Relaxed structures from a DFT study of Ta on Mg's site in MgF2 (P42/mnm)

They can include metastable forms and reference structures, such as a clean host or a free molecule. Learned potentials proposed many of the starting structures, and made any amorphous part.

A periodic cell (F52Mg25Ta, charge +3), relaxed in r2SCAN:
78
Lattice="9.2388 0 -3.0447 0 4.6194 -9.1341 4.6194 9.2388 0" pbc="T T T"
F 8.345 5.508 -10.732
F 10.197 8.259 -10.668
F 10.161 12.931 -10.671
Mg 6.786 7.057 -10.639
F 8.391 10.045 -10.617
Mg 11.42 11.439 -10.561
F 6.041 6.015 -9.161
F 10.619 5.982 -9.212
F 7.872 7.754 -9.163
Mg 4.6 9.293 -9.155
F 7.808 12.481 -9.155
F 12.468 12.499 -9.206
Mg 4.652 4.618 -9.141
F 1.356 5.969 -9.139
F 3.218 7.844 -9.146
Mg 9.294 9.117 -9.103
F 10.62 10.587 -9.052
F 5.997 10.729 -9.144
Mg 9.244 4.612 -8.906
F 3.68 5.534 -7.662
F 5.533 8.361 -7.679
F 12.973 10.213 -7.691
F 5.52 12.966 -7.702
F 5.52 3.704 -7.611
Mg 6.92 6.938 -7.595
F 10.176 8.272 -7.571
F 8.382 10.052 -7.62
F 3.693 10.201 -7.65
Mg 7.092 11.434 -7.622
Mg 11.536 11.562 -7.586
F 8.286 5.499 -7.527
Mg 2.459 7.028 -7.536
F 10.612 5.96 -6.153
Mg 4.66 9.281 -6.165
F 3.186 3.253 -6.132
Mg 4.596 4.658 -6.115
F 5.996 6.04 -6.097
F 7.869 7.815 -6.081
Mg 9.267 9.199 -6.063
F 6.024 10.695 -6.147
F 7.836 3.165 -6.031
Mg 9.201 4.577 -6.013
F 3.25 7.898 -6.026
F 10.674 10.606 -6.046
F 5.579 8.357 -4.655
Mg 2.328 2.294 -4.592
Mg 6.769 2.425 -4.558
F 5.481 3.808 -4.557
F 3.686 5.586 -4.608
Mg 11.403 6.828 -4.643
Mg 2.312 6.929 -4.567
Mg 6.944 6.918 -4.583
F 8.343 10.153 -4.567
F 8.34 0.893 -4.488
F 0.89 3.641 -4.482
F 10.171 3.657 -4.53
F 8.33 5.495 -4.497
F 10.183 8.323 -4.517
Mg 4.624 9.24 -3.272
F 3.244 3.271 -3.127
Mg 4.568 4.743 -3.075
Ta 9.236 0.005 -3.045
F 1.399 1.355 -2.971
F 6.06 1.374 -3.024
F 7.871 3.122 -3.035
Mg 9.264 4.563 -3.023
F 10.645 6.014 -3.032
F 5.988 6.107 -3.015
F 7.821 7.843 -3.016
F 3.246 7.872 -2.967
F 12.499 7.896 -3.036
Mg 9.212 9.238 -3.037
Mg 2.444 2.419 -1.618
F 5.471 3.813 -1.563
F 3.703 0.927 -1.507
F 3.665 5.599 -1.508
Mg 7.076 6.801 -1.538
F 5.514 8.353 -1.437

A periodic cell (F52Mg25Ta, charge +1, atomic moments summing to 1.6 μB), relaxed in r2SCAN:
78
Lattice="9.2388 0 -3.0447 0 4.6194 -9.1341 4.6194 9.2388 0" pbc="T T T"
F 10.168 8.308 -10.653
F 10.141 12.932 -10.655
F 8.347 5.512 -10.554
Mg 6.885 6.963 -10.644
F 8.335 10.112 -10.641
Mg 11.484 11.488 -10.613
Mg 4.624 4.625 -9.134
F 6.022 6.019 -9.139
F 10.643 6.023 -9.144
F 1.462 6.06 -9.133
F 7.846 7.813 -9.139
F 3.239 7.857 -9.139
Mg 9.246 9.196 -9.119
Mg 4.625 9.267 -9.148
F 10.615 10.615 -9.106
F 5.995 10.701 -9.139
F 7.802 12.49 -9.141
F 12.438 12.468 -9.146
Mg 9.253 4.604 -8.991
F 12.95 10.179 -7.677
F 5.515 3.709 -7.618
F 3.711 5.54 -7.616
F 8.317 5.524 -7.561
Mg 6.925 6.932 -7.603
Mg 2.385 6.983 -7.572
F 5.539 8.346 -7.644
F 10.153 8.311 -7.599
F 8.329 10.125 -7.622
F 3.703 10.165 -7.628
Mg 6.974 11.527 -7.597
Mg 11.53 11.556 -7.608
F 0.927 3.699 -7.449
F 3.238 3.218 -6.085
F 7.819 3.223 -6.087
Mg 4.624 4.627 -6.091
F 6.016 6.024 -6.091
F 10.621 5.993 -6.114
F 7.846 7.834 -6.087
F 3.242 7.865 -6.064
Mg 9.239 9.231 -6.087
Mg 4.643 9.255 -6.132
F 6.043 10.635 -6.091
F 10.624 10.639 -6.093
Mg 9.22 4.602 -6.046
F 12.934 10.161 -4.731
Mg 2.333 2.301 -4.569
Mg 6.889 2.331 -4.58
F 5.533 3.732 -4.556
F 3.709 5.546 -4.579
Mg 2.312 6.929 -4.567
Mg 6.937 6.926 -4.575
Mg 11.479 6.875 -4.606
F 5.545 8.334 -4.616
F 10.152 8.317 -4.562
F 8.348 10.149 -4.56
F 0.914 3.678 -4.5
F 10.16 3.693 -4.549
F 8.324 5.512 -4.534
Mg 4.61 9.254 -3.184
F 3.248 3.242 -3.071
Mg 4.617 4.661 -3.059
F 1.425 1.389 -3.033
F 6.061 1.368 -3.036
F 7.868 3.157 -3.038
Mg 9.239 4.591 -3.03
F 6.018 6.043 -3.039
F 10.624 6 -3.04
F 3.22 7.834 -3.035
F 7.842 7.838 -3.039
F 12.402 7.797 -3.044
Mg 9.239 9.233 -3.045
Mg 2.379 2.368 -1.565
F 5.518 8.344 -1.624
F 3.722 0.925 -1.523
F 5.529 3.745 -1.537
F 3.695 5.549 -1.525
Mg 6.979 6.894 -1.534
Ta 4.619 9.241 -0.006

A periodic cell (F52Mg25Ta, charge -1, atomic moments summing to 1.6 μB), relaxed in r2SCAN:
78
Lattice="9.2388 0 -3.0447 0 4.6194 -9.1341 4.6194 9.2388 0" pbc="T T T"
Ta 13.813 13.739 -12.026
F 8.328 10.125 -10.681
Mg 11.848 11.814 -10.671
F 10.181 12.951 -10.665
Mg 6.968 6.986 -10.641
F 10.17 8.344 -10.642
F 8.606 5.949 -10.478
F 6.052 6.014 -9.157
F 10.653 10.666 -9.155
F 7.869 12.433 -9.186
Mg 4.646 4.602 -9.14
Mg 9.221 4.591 -9.127
F 1.469 6.09 -9.1
F 3.241 7.838 -9.133
F 7.78 7.954 -9.081
Mg 4.607 9.253 -9.138
Mg 9.264 9.284 -9.145
F 6.065 10.591 -9.133
F 10.655 6.081 -9.05
F 7.806 3.239 -8.835
F 5.479 3.683 -7.585
F 8.316 5.548 -7.59
F 3.769 5.562 -7.61
Mg 2.323 6.932 -7.568
Mg 6.914 6.932 -7.619
Mg 11.542 6.946 -7.628
F 5.503 8.316 -7.607
F 10.14 8.366 -7.604
F 3.697 10.13 -7.62
F 12.913 10.106 -7.602
F 8.334 10.187 -7.612
Mg 11.465 11.477 -7.562
Mg 6.939 11.598 -7.615
F 1.426 4.092 -7.423
F 10.579 5.954 -6.187
F 7.795 3.188 -6.052
Mg 4.607 4.609 -6.081
Mg 9.185 4.563 -6.113
F 6.025 5.997 -6.085
F 3.244 7.848 -6.079
F 7.789 7.852 -6.103
Mg 9.179 9.238 -6.097
Mg 4.606 9.26 -6.101
F 6.011 10.655 -6.104
F 3.306 3.135 -6.019
F 10.565 10.626 -6.042
Mg 11.398 6.784 -4.679
F 12.831 10.091 -4.683
Mg 2.298 2.281 -4.552
F 5.527 3.702 -4.559
F 10.16 3.707 -4.587
F 3.71 5.518 -4.566
F 8.355 5.534 -4.581
Mg 6.931 6.916 -4.574
F 5.531 8.322 -4.591
F 10.032 8.253 -4.628
Mg 6.9 2.293 -4.545
F 0.918 3.679 -4.546
F 8.299 10.112 -4.534
F 12.303 7.826 -3.469
F 7.832 3.252 -3.077
Mg 4.614 4.597 -3.055
F 6.042 5.96 -3.079
F 3.169 7.784 -3.099
Mg 4.577 9.184 -3.071
F 1.379 1.365 -3.024
F 6.013 1.408 -3.014
F 3.227 3.183 -3.046
Mg 9.282 4.621 -3.039
F 10.649 6.009 -3.04
F 7.831 7.818 -3.045
Mg 9.261 9.197 -3.045
F 5.455 8.147 -1.668
F 3.662 5.461 -1.566
F 3.718 0.89 -1.527
Mg 2.327 2.3 -1.517
F 5.528 3.713 -1.525
Mg 6.937 6.878 -1.538

A periodic cell (F52Mg25Ta, atomic moments summing to 2.3 μB), relaxed in r2SCAN:
78
Lattice="9.2388 0 -3.0447 0 4.6194 -9.1341 4.6194 9.2388 0" pbc="T T T"
Mg 11.513 11.524 -10.658
Mg 6.923 6.949 -10.639
F 10.161 8.335 -10.631
F 8.32 10.126 -10.649
F 10.143 12.943 -10.648
F 8.384 5.641 -10.448
Mg 4.635 9.274 -9.15
Ta 0.004 4.621 -9.131
Mg 4.615 4.635 -9.132
F 6.011 6.031 -9.131
F 10.67 6.049 -9.104
F 1.539 6.119 -9.064
F 3.264 7.882 -9.13
F 7.812 7.875 -9.109
Mg 9.236 9.233 -9.122
F 10.626 10.639 -9.131
F 6.024 10.671 -9.122
F 7.835 12.47 -9.149
F 12.458 12.469 -9.146
Mg 9.259 4.637 -9.025
F 12.952 10.171 -7.667
F 5.529 3.717 -7.624
F 3.739 5.549 -7.59
F 8.315 5.526 -7.555
Mg 6.921 6.934 -7.606
Mg 2.379 6.989 -7.565
F 5.532 8.344 -7.626
F 10.145 8.328 -7.607
F 3.713 10.171 -7.625
F 8.328 10.152 -7.614
Mg 6.968 11.565 -7.599
Mg 11.54 11.556 -7.622
F 1.042 3.784 -7.404
F 3.271 3.196 -6.061
F 7.821 3.211 -6.086
Mg 4.635 4.618 -6.085
Mg 9.22 4.591 -6.054
F 6.026 6.016 -6.085
F 10.615 5.983 -6.119
F 7.837 7.841 -6.093
F 3.247 7.874 -6.059
Mg 9.228 9.24 -6.094
Mg 4.642 9.266 -6.125
F 6.042 10.646 -6.092
F 10.592 10.661 -6.117
F 12.822 10.073 -4.773
Mg 2.323 2.301 -4.557
Mg 6.895 2.292 -4.579
F 5.535 3.705 -4.564
F 10.15 3.687 -4.554
F 3.717 5.529 -4.571
F 8.331 5.513 -4.552
Mg 2.312 6.929 -4.567
Mg 6.942 6.923 -4.572
Mg 11.484 6.867 -4.613
F 5.548 8.332 -4.623
F 10.124 8.308 -4.588
F 8.334 10.141 -4.555
F 0.91 3.686 -4.511
Mg 4.605 9.22 -3.154
F 7.838 3.186 -3.056
Mg 4.627 4.624 -3.056
F 6.051 5.983 -3.069
F 12.323 7.739 -3.115
F 3.193 7.809 -3.074
F 1.405 1.388 -3.033
F 6.028 1.387 -3.029
F 3.237 3.219 -3.047
Mg 9.228 4.583 -3.028
F 10.599 5.975 -3.048
F 7.852 7.827 -3.047
Mg 9.247 9.223 -3.046
F 5.478 8.217 -1.73
F 3.72 0.914 -1.53
Mg 2.35 2.334 -1.52
F 5.543 3.731 -1.529
F 3.703 5.523 -1.548
Mg 6.939 6.909 -1.538

A periodic cell (F52Mg25Ta, charge +2, atomic moments summing to 0.8 μB), relaxed in r2SCAN:
78
Lattice="9.2388 0 -3.0447 0 4.6194 -9.1341 4.6194 9.2388 0" pbc="T T T"
F 10.18 8.29 -10.663
F 10.154 12.933 -10.665
F 8.35 5.501 -10.605
Mg 6.853 6.992 -10.641
F 8.357 10.093 -10.628
Mg 11.448 11.46 -10.575
F 10.637 6.013 -9.172
Mg 4.614 9.268 -9.153
F 12.447 12.47 -9.167
Ta 0.002 4.62 -9.134
Mg 4.64 4.621 -9.135
F 1.378 5.985 -9.137
F 6.027 6.018 -9.146
F 3.216 7.837 -9.142
F 7.854 7.791 -9.146
Mg 9.26 9.163 -9.109
F 10.613 10.598 -9.073
F 5.981 10.724 -9.142
F 7.792 12.499 -9.148
Mg 9.239 4.616 -8.969
F 5.532 8.354 -7.658
F 12.964 10.19 -7.673
F 0.891 3.735 -7.562
F 5.517 3.704 -7.612
F 3.688 5.537 -7.64
Mg 6.921 6.935 -7.598
F 10.16 8.293 -7.587
F 8.346 10.101 -7.619
F 3.694 10.182 -7.645
Mg 7.018 11.494 -7.613
Mg 11.536 11.555 -7.594
F 8.299 5.51 -7.547
Mg 2.42 7.012 -7.542
F 3.207 3.241 -6.111
F 7.837 3.185 -6.057
Mg 4.612 4.64 -6.1
F 6.006 6.031 -6.093
F 10.615 5.972 -6.138
F 7.858 7.826 -6.085
Mg 9.251 9.217 -6.078
Mg 4.651 9.272 -6.143
F 10.656 10.616 -6.067
F 6.026 10.673 -6.122
Mg 9.212 4.586 -6.035
F 3.248 7.886 -6.04
Mg 2.327 2.302 -4.584
Mg 6.845 2.363 -4.565
F 5.517 3.757 -4.559
F 3.703 5.564 -4.592
Mg 11.443 6.845 -4.636
Mg 2.312 6.929 -4.567
Mg 6.942 6.923 -4.58
F 5.565 8.348 -4.632
F 12.971 10.122 -4.617
F 8.346 10.153 -4.566
F 0.898 3.667 -4.505
F 10.169 3.676 -4.534
F 8.331 5.504 -4.519
F 10.174 8.32 -4.538
Mg 4.624 9.241 -3.21
F 3.25 3.26 -3.106
Mg 4.603 4.694 -3.069
F 1.416 1.387 -3.011
F 6.071 1.358 -3.031
F 7.884 3.132 -3.036
Mg 9.249 4.589 -3.025
F 10.648 6.02 -3.037
F 6.009 6.067 -3.032
F 3.227 7.844 -3.006
F 7.835 7.839 -3.033
F 12.484 7.873 -3.041
Mg 9.223 9.236 -3.043
Mg 2.415 2.397 -1.603
F 5.506 3.765 -1.55
F 5.513 8.357 -1.573
F 3.709 0.924 -1.512
F 3.683 5.568 -1.515
Mg 7.01 6.865 -1.537

A periodic cell (F52Mg25Ta, charge +3), relaxed in r2SCAN:
78
Lattice="9.2388 0 -3.0447 0 4.6194 -9.1341 4.6194 9.2388 0" pbc="T T T"
F 10.211 8.297 -10.678
F 8.309 9.985 -10.702
F 10.184 12.978 -10.654
Mg 11.505 11.527 -10.57
F 8.159 5.401 -10.454
Mg 6.709 6.945 -10.527
F 10.6 6.008 -9.208
F 7.842 7.748 -9.17
F 7.828 12.44 -9.162
Mg 4.611 4.587 -9.117
F 1.412 6.043 -9.143
F 5.944 6.02 -9.055
F 3.25 7.841 -9.148
Mg 9.248 9.152 -9.121
Mg 4.624 9.286 -9.14
F 10.588 10.615 -9.128
F 5.984 10.717 -9.142
F 12.506 12.425 -9.129
Mg 9.272 4.57 -8.932
F 0.782 3.939 -7.826
F 3.689 10.193 -7.652
F 12.953 10.16 -7.651
F 5.522 3.693 -7.6
F 3.665 5.508 -7.633
Mg 6.919 6.92 -7.559
Mg 11.519 6.91 -7.623
F 10.145 8.284 -7.605
F 5.551 8.368 -7.647
F 8.292 10.052 -7.64
Mg 7.015 11.488 -7.633
Mg 11.528 11.527 -7.619
F 8.289 5.477 -7.543
Mg 2.468 7.02 -7.536
F 3.18 3.24 -6.127
Mg 4.597 4.635 -6.101
F 5.996 6.015 -6.066
F 10.583 5.996 -6.099
Mg 9.205 9.184 -6.099
Mg 4.642 9.285 -6.145
F 10.553 10.617 -6.148
F 5.966 10.748 -6.146
F 7.819 3.144 -6.023
Mg 9.19 4.579 -6.021
F 7.885 7.755 -6.05
F 3.257 7.876 -6.027
F 12.771 10.009 -4.757
Mg 6.694 2.313 -4.674
Mg 11.488 6.911 -4.659
F 5.619 8.374 -4.659
Mg 2.318 2.289 -4.584
F 3.657 5.536 -4.607
Mg 6.929 6.891 -4.558
F 10.193 8.368 -4.55
F 8.33 10.139 -4.566
F 0.919 3.665 -4.461
F 10.196 3.693 -4.521
F 5.544 3.797 -4.511
F 8.28 5.397 -4.437
Mg 4.657 9.185 -3.235
F 3.272 3.242 -3.114
Mg 4.554 4.739 -3.064
F 3.275 7.793 -3.053
Ta 9.007 0.418 -3.041
F 1.397 1.372 -2.973
F 6.066 1.394 -3.03
F 8.295 2.371 -3.041
Mg 9.434 4.692 -3.021
F 10.7 6.132 -3.042
F 5.92 6.159 -2.996
F 7.823 7.815 -3
F 12.444 8.095 -3.03
Mg 9.2 9.212 -3.04
Mg 2.451 2.403 -1.61
F 5.537 3.805 -1.582
F 3.729 0.928 -1.516
F 3.667 5.573 -1.49
Mg 7.011 6.826 -1.513
F 5.389 8.552 -1.299

A periodic cell (F52Mg25Ta, charge -1, atomic moments summing to 1.6 μB), relaxed in r2SCAN:
78
Lattice="9.2388 0 -3.0447 0 4.6194 -9.1341 4.6194 9.2388 0" pbc="T T T"
F 12.195 12.6 -11.768
Mg 6.903 6.94 -10.651
F 8.343 10.208 -10.652
F 8.263 5.539 -10.553
F 10.14 8.373 -10.645
F 10.018 12.888 -10.563
Mg 11.415 11.457 -10.534
F 10.609 6.008 -9.196
F 1.478 6.111 -9.18
F 3.239 7.861 -9.151
Mg 9.177 4.61 -9.1
Mg 4.573 4.651 -9.116
F 5.998 6.029 -9.108
F 7.79 7.864 -9.132
Mg 9.172 9.244 -9.125
Mg 4.612 9.263 -9.137
F 6.127 10.522 -9.118
F 7.815 12.468 -9.065
F 12.379 12.464 -9.055
F 10.592 10.598 -9.019
Mg 11.481 6.895 -7.661
F 5.501 3.725 -7.594
F 3.699 5.563 -7.598
F 8.341 5.579 -7.59
Mg 6.92 6.947 -7.601
Mg 2.304 6.975 -7.638
F 5.508 8.325 -7.603
F 10.074 8.289 -7.648
F 3.684 10.145 -7.585
F 8.347 10.148 -7.56
F 12.964 10.201 -7.647
Mg 6.924 11.502 -7.599
Mg 11.542 11.569 -7.553
F 5.424 12.765 -7.44
F 3.232 3.233 -6.116
F 7.81 3.337 -6.108
Mg 4.616 4.644 -6.092
Mg 9.296 4.673 -6.077
F 6.016 6.038 -6.084
F 10.676 6.064 -6.07
F 3.198 7.844 -6.115
F 7.851 7.848 -6.088
Mg 4.609 9.239 -6.083
Mg 9.289 9.218 -6.072
F 6.057 10.591 -6.077
F 10.668 10.657 -6.047
F 8.523 1.233 -4.742
Mg 2.346 2.34 -4.611
Mg 6.968 2.395 -4.558
F 10.169 3.744 -4.568
F 0.941 3.775 -4.578
F 5.539 3.751 -4.568
F 3.693 5.531 -4.594
F 8.322 5.532 -4.574
Mg 6.952 6.943 -4.567
F 5.558 8.337 -4.597
F 10.23 8.355 -4.566
F 8.369 10.15 -4.563
Mg 11.867 7.166 -4.542
F 3.16 7.935 -3.315
F 1.384 1.541 -3.175
F 6.066 1.409 -3.068
F 3.26 3.244 -3.095
Mg 9.267 4.68 -3.053
F 7.94 7.782 -3.097
Mg 4.635 9.244 -3.084
F 7.836 3.282 -3.004
Mg 4.618 4.659 -3.049
F 10.677 6.035 -3.045
F 6.013 6.065 -3.044
Mg 9.294 9.214 -3.037
F 6.081 8.824 -1.74
F 3.785 0.983 -1.555
Mg 2.328 2.333 -1.598
F 5.519 3.714 -1.539
F 3.679 5.473 -1.533
Mg 6.886 7.015 -1.511
Ta 4.627 9.089 -0.15

A periodic cell (F52Mg25Ta, charge -1, atomic moments summing to 1.6 μB), relaxed in r2SCAN:
78
Lattice="9.2388 0 -3.0447 0 4.6194 -9.1341 4.6194 9.2388 0" pbc="T T T"
Mg 6.957 6.936 -10.676
F 8.293 10.197 -10.709
Mg 11.526 11.543 -10.67
F 10.195 12.993 -10.695
F 8.409 5.613 -10.57
F 10.187 8.471 -10.608
F 3.252 7.864 -9.161
Mg 4.637 9.252 -9.181
Mg 9.168 9.345 -9.151
F 12.451 12.502 -9.156
Mg 4.627 4.64 -9.146
Mg 9.227 4.68 -9.076
F 6.059 6.03 -9.136
F 10.654 6.077 -9.143
F 7.819 7.888 -9.148
F 6.074 10.58 -9.117
F 10.625 10.692 -9.127
F 8.185 12.246 -9.061
F 1.298 6.349 -8.977
F 10.079 8.342 -7.677
F 12.959 10.223 -7.719
F 5.601 3.81 -7.589
F 3.724 5.591 -7.615
F 8.337 5.569 -7.574
Mg 6.94 6.963 -7.615
Mg 11.5 6.959 -7.65
Mg 2.361 7.061 -7.577
F 5.523 8.329 -7.636
F 8.302 10.129 -7.559
F 3.704 10.151 -7.643
Mg 6.978 11.597 -7.649
Mg 11.547 11.602 -7.635
F 0.994 3.746 -7.376
F 12.235 7.99 -6.235
F 3.281 3.245 -6.092
F 7.845 3.256 -6.111
Mg 9.259 4.627 -6.074
Mg 4.631 4.673 -6.098
F 10.635 6.028 -6.116
F 6.029 6.058 -6.088
F 3.249 7.897 -6.069
F 7.847 7.853 -6.08
Mg 9.263 9.239 -6.102
Mg 4.656 9.289 -6.146
F 6.057 10.662 -6.117
F 10.634 10.674 -6.133
F 12.925 10.181 -4.782
Mg 2.342 2.349 -4.603
Mg 6.936 2.334 -4.599
F 5.536 3.727 -4.593
F 10.161 3.718 -4.583
F 0.927 3.751 -4.556
F 8.348 5.548 -4.585
F 3.711 5.573 -4.57
Mg 6.943 6.939 -4.552
Mg 11.576 6.949 -4.633
F 5.53 8.34 -4.643
F 10.148 8.335 -4.574
F 8.367 10.182 -4.588
F 1.389 1.424 -3.161
Mg 4.576 9.258 -3.196
F 6.07 1.407 -3.084
F 3.225 3.227 -3.059
F 7.858 3.228 -3.074
Mg 4.642 4.628 -3.063
F 6.083 5.973 -3.081
F 10.627 6.037 -3.089
F 12.452 7.723 -3.063
F 7.821 7.905 -3.063
Mg 9.26 9.267 -3.061
Mg 9.239 4.643 -3.043
F 4.974 7.883 -1.879
F 5.542 3.699 -1.554
F 3.693 5.505 -1.57
F 3.83 1.007 -1.548
Mg 2.279 2.236 -1.53
Mg 6.86 7.138 -1.452
Ta 4.865 9.153 -0.151

A periodic cell (F128Mg63Ta, charge +3), relaxed in r2SCAN:
192
Lattice="-9.2388 -9.2388 0 9.2388 -9.2388 0 0 -9.2388 12.1788" pbc="T T T"
Ta -0.233 -18.045 -0.001
F -0.92 -16.106 0.003
Mg -4.646 -13.815 0.002
Mg 0.173 -13.77 0.002
F -3.235 -12.449 0.001
F 1.487 -12.425 0.002
F 6.067 -12.363 0.001
F -1.358 -10.681 0.002
F -6.062 -10.593 0.001
F 3.279 -10.643 0.001
F 7.836 -10.361 0.006
Mg -4.575 -9.235 0.002
Mg 0.017 -9.232 0.002
Mg 4.605 -9.239 0.002
F 6.122 -7.852 0.002
F -7.82 -7.819 0
F -3.226 -7.81 0.002
F 1.42 -7.819 0.001
F -6.004 -6.005 0.002
F -1.397 -5.98 0.001
F 3.248 -6.006 0.002
Mg -4.574 -4.578 0.002
Mg 0.006 -4.604 0.001
F 1.366 -3.115 0.001
F -8.46 -9.907 1.306
F 0.945 -14.815 1.494
F -3.682 -14.725 1.477
F -0.939 -13.088 1.457
F -5.522 -12.947 1.529
F 3.745 -12.942 1.532
Mg -6.865 -11.581 1.519
Mg -2.294 -11.562 1.511
Mg 2.351 -11.523 1.536
F -3.719 -10.164 1.52
F 0.948 -10.142 1.503
F 5.602 -10.092 1.531
F -5.545 -8.32 1.501
F -0.907 -8.325 1.502
F 3.772 -8.294 1.523
Mg -2.294 -6.914 1.515
Mg 2.313 -6.91 1.52
F -3.7 -5.494 1.527
F 0.941 -5.461 1.519
F -0.904 -3.628 1.492
Mg 2.472 -16.06 1.618
Mg 6.866 -11.594 1.623
F -1.056 -17.682 1.735
Mg -2.501 -16.167 1.668
F 1.381 -17.091 2.984
F -1.385 -15.331 3.017
F -3.202 -12.473 3.018
F 1.407 -12.484 3.009
F -7.894 -12.338 3.007
F -1.364 -10.672 3.008
F 3.248 -10.652 3.047
F -6.091 -10.579 3.011
Mg -4.603 -9.236 3.042
Mg 0.016 -9.236 3.003
F -3.235 -7.817 3.015
F 1.416 -7.825 3.023
F -1.395 -5.981 3.018
F 3.259 -6.014 3.023
Mg 0 -4.587 3.044
F -3.253 -17.089 3.142
F 3.251 -15.235 3.136
Mg 0.005 -13.876 3.054
Mg -4.61 -13.842 3.062
Mg 4.644 -13.841 3.085
F 6.018 -12.442 3.113
F 7.902 -10.65 3.051
Mg 4.591 -9.246 3.089
Mg 0.041 -18.514 3.272
F 3.687 -17.582 4.548
F -5.529 -12.938 4.544
Mg -2.293 -11.551 4.537
F -3.71 -10.161 4.54
F 0.93 -10.154 4.512
F -0.913 -8.323 4.502
Mg -2.302 -6.918 4.53
Mg 2.319 -6.913 4.545
F 0.94 -5.489 4.54
F -0.908 -17.567 4.646
Mg 2.315 -16.174 4.624
F -3.683 -14.758 4.552
F 0.902 -14.8 4.556
F 5.55 -14.754 4.585
F -0.909 -12.977 4.551
F 3.715 -12.944 4.583
F 8.342 -12.925 4.572
Mg -6.909 -11.554 4.596
Mg 2.312 -11.562 4.562
Mg 6.939 -11.545 4.636
F 5.559 -10.137 4.579
F 3.701 -8.332 4.592
F 0.948 -19.389 4.681
Mg -2.306 -16.159 4.653
Mg 0.007 -9.229 5.981
F -3.219 -7.838 6.044
F -1.383 -19.872 6.132
Mg -4.613 -18.481 6.11
F -3.219 -17.076 6.139
F 1.387 -17.067 6.12
F -1.376 -15.259 6.127
F 3.229 -15.253 6.117
F -6.009 -15.249 6.067
Mg -9.226 -13.859 6.085
Mg 0.014 -13.86 6.098
Mg 4.626 -13.853 6.101
Mg -4.612 -13.85 6.081
F -7.831 -12.468 6.103
F -3.211 -12.454 6.052
F 1.408 -12.465 6.082
F 6.024 -12.456 6.128
F 3.242 -10.652 6.079
F -6 -10.649 6.102
F -1.376 -10.634 6.053
Mg -4.613 -9.243 6.072
F 1.387 -7.823 6.061
F -1.377 -6.02 6.054
Mg 0.004 -18.47 6.203
Mg 6.934 -16.16 7.53
Mg -2.299 -11.545 7.546
F 0.957 -10.142 7.502
F -0.905 -8.328 7.539
F -0.912 -22.216 7.631
Mg -2.298 -20.792 7.645
Mg 2.311 -20.799 7.621
F -3.713 -19.399 7.643
F -5.555 -17.582 7.634
F 3.7 -17.574 7.591
Mg -6.925 -16.171 7.558
Mg 2.317 -16.156 7.637
F -8.339 -14.8 7.626
F -3.687 -14.751 7.597
F 5.556 -14.76 7.629
F 0.94 -14.73 7.642
F -5.521 -12.94 7.6
F -0.898 -12.928 7.61
F 3.708 -12.942 7.639
Mg 2.333 -11.553 7.587
F -3.679 -10.139 7.603
F 0.927 -19.394 7.671
F -0.914 -17.562 7.681
Mg -2.302 -16.155 7.653
Mg 0.044 -9.277 8.913
F 5.985 -17.089 9.038
F -5.988 -15.232 9.047
Mg 0.002 -23.114 9.129
F 3.247 -19.89 9.137
Mg -4.605 -18.473 9.141
Mg 4.592 -18.486 9.093
Mg -4.595 -13.84 9.097
Mg 0.001 -13.826 9.137
Mg 4.629 -13.846 9.12
F -3.221 -12.441 9.068
F -1.333 -10.653 9.129
F -3.204 -21.714 9.165
F 1.406 -21.723 9.174
F -1.365 -19.912 9.174
Mg 0.013 -18.476 9.18
F -7.858 -17.09 9.202
F -3.235 -17.054 9.165
F 1.415 -17.066 9.16
F 3.261 -15.258 9.158
F 7.851 -15.33 9.167
F -1.394 -15.22 9.165
F 1.343 -12.334 9.173
F 3.153 -10.582 9.174
F 8.178 -17.685 10.448
Mg 6.736 -16.169 10.514
Mg 2.35 -20.762 10.646
Mg -6.768 -16.059 10.564
Mg -2.372 -11.595 10.558
F 0.944 -24.053 10.688
F -0.938 -22.324 10.726
F 3.745 -22.18 10.651
Mg -2.294 -20.8 10.671
F -3.718 -19.402 10.663
F 0.946 -19.382 10.679
F 5.605 -19.33 10.651
F -5.544 -17.557 10.681
F -0.908 -17.564 10.68
F 3.775 -17.534 10.66
Mg -2.294 -16.154 10.667
Mg 2.314 -16.149 10.662
F -3.7 -14.732 10.655
F 0.944 -14.697 10.661
F 5.556 -14.728 10.707
F 3.715 -12.953 10.651
F -0.905 -12.869 10.688
Mg 2.375 -11.585 10.663
F 0.776 -9.908 10.876
